Relaxed structures: MoGeSi

Biaxial strain was applied to MoGeSi in the (001) plane. Positive strain is tensile. The atoms and the rest of the lattice relaxed, so that the only stress is the imposed one.

MoGeSi (I4mm), -3% biaxial strain in the (001) plane, relaxed in PBEsol (GPAW):
{"group": "I4mm", "cell": {"a": 3.148, "c": 8.135}, "sites": [["Ge", "2a", 0, 0, 0.6654], ["Mo", "2a", 0, 0, 0.9959], ["Si", "2a", 0, 0, 0.3388]]}

MoGeSi (I4mm), -1.5% biaxial strain in the (001) plane, relaxed in PBEsol (GPAW):
{"group": "I4mm", "cell": {"a": 3.197, "c": 8.069}, "sites": [["Ge", "2a", 0, 0, 0.6652], ["Mo", "2a", 0, 0, 0.9963], ["Si", "2a", 0, 0, 0.3385]]}

MoGeSi (I4mm), +1.5% biaxial strain in the (001) plane, relaxed in PBEsol (GPAW):
{"group": "I4mm", "cell": {"a": 3.294, "c": 7.964}, "sites": [["Ge", "2a", 0, 0, 0.6647], ["Mo", "2a", 0, 0, 0.9972], ["Si", "2a", 0, 0, 0.3381]]}

MoGeSi (I4mm), +3% biaxial strain in the (001) plane, relaxed in PBEsol (GPAW):
{"group": "I4mm", "cell": {"a": 3.343, "c": 7.923}, "sites": [["Ge", "2a", 0, 0, 0.6645], ["Mo", "2a", 0, 0, 0.9976], ["Si", "2a", 0, 0, 0.3379]]}

MoGeSi (I4mm), +3% biaxial strain in the (001) plane, other dimensions held, relaxed in PBEsol (GPAW):
{"group": "I4mm", "cell": {"a": 3.343, "c": 8.013}, "sites": [["Ge", "2a", 0, 0, 0.6643], ["Mo", "2a", 0, 0, 0.9971], ["Si", "2a", 0, 0, 0.3386]]}
